Relaxed structures: V2Al

In V2Al, every V atom was replaced by Ta or W. Each began in the structure of V2Al, and the atoms and the lattice relaxed within its symmetry.

Ta2Al (P42/mnm), relaxed in PBE (Quantum ESPRESSO):
{"group": "P4_2/mnm", "cell": {"a": 9.934, "c": 5.216}, "sites": [["Al", "2a", 0, 0, 0], ["Al", "8i", 0.0664, 0.7374, 0], ["Ta", "4f", 0.1022, 0.8978, 0.5], ["Ta", "8i", 0.0357, 0.6293, 0.5], ["Ta", "8j", 0.1816, 0.1816, 0.2517]]}

Ta2Al (P42/mnm), held on the lattice of V2Al, relaxed in PBE (Quantum ESPRESSO):
{"group": "P4_2/mnm", "cell": {"a": 9.387, "c": 4.754}, "sites": [["Al", "2a", 0, 0, 0], ["Al", "8i", 0.0667, 0.7416, 0], ["Ta", "4f", 0.1032, 0.8968, 0.5], ["Ta", "8i", 0.035, 0.6283, 0.5], ["Ta", "8j", 0.1821, 0.1821, 0.2518]]}
